Crystal record: HfFe2B2 (I4/mmm)

The starting structure is a calculated one, made by putting other elements into a structure from the Materials Project or the Crystallography Open Database and relaxing it with the learned potential PET-OMat.

How was it computed?
r2SCAN: meta-GGA DFT (VASP), gave the structure
PBEsol: plane-wave DFT (VASP), relaxed for itself
optB86b-vdW+SOC: plane-wave DFT (VASP), at the r2SCAN geometry

Computing times, on virtual CPUs of a shared Intel Xeon server
Method | k-points | One run
r2SCAN (VASP) | 9×9×4 | not given
r2SCAN (GPAW) | 9×9×4 | 1.8 min on 8 CPUs
PBEsol (VASP) | 9×9×4 | not given
optB86b-vdW+SOC (VASP) | 9×9×4 | not given
SCAN (VASP) | 9×9×4 | not given
PBEsol+DMFT (w2dynamics) | 18×18×18 | not given
One run is the wall time to compute the 10-atom cell from scratch, at fixed geometry with those k-points, plus any analysis of its bands, orbitals and charges, which differs between methods. DMFT's k-points and times are for primitive cells, which can have fewer atoms, and one run covers its bands and all the iterations of its loop.

r2SCAN tends to overstate a metal's moments. The density of states is a broadened average over interpolated bands, and can be 20% or more from the value at the Fermi level itself. Bulk HfFe2B2 was computed with one antiparallel order, which can lower its symmetry. At its relaxed geometry under PBEsol, the parallel order ends about 25 meV per magnetic atom higher, and no other order was tried. That test may not hold for r2SCAN, which finds much larger moments.

Where are the atoms?
The crystal is tetragonal (I4/mmm). Its 10-atom cell in POSCAR format:
HfFe2B2
1.0
0 -3.3665 0
-3.3665 0 0
0 0 -9.17
B Fe Hf
4 4 2
Direct
0.5 0.5 0.098
0 0 0.402
0 0 0.598
0.5 0.5 0.902
0 0.5 0.25
0.5 0 0.25
0.5 0 0.75
0 0.5 0.75
0 0 0
0.5 0.5 0.5

What does the calculation predict?
Property | Method and value
Formation energy (eV/atom) | r2SCAN gives −0.571, PBEsol gives −0.678
Volume per atom (Å³) | r2SCAN gives 10.39, PBEsol gives 10.09
Density of states within 0.4 eV of E_F (states/eV per atom) | r2SCAN gives 0.37, PBEsol gives 0.63, optB86b-vdW+SOC gives 0.61

It has no band gap in r2SCAN, and the states at the Fermi level are mainly Fe d. Dynamical mean-field theory (PBEsol+DMFT in w2dynamics; U = 6.6 eV and J = 0.82 eV on Fe d) describes the paramagnet at 600 K. Such results depend on U and J. The paramagnet is a metal whose quasiparticles are damped, so its mass enhancement is rough. It has a mass enhancement of 2.5 and unscreened d moments of up to 1.1 μB.

What is known of its stability?
At 0 K, the machine-learned potential PET-OMat-S finds no imaginary vibration in a supercell of 40 atoms.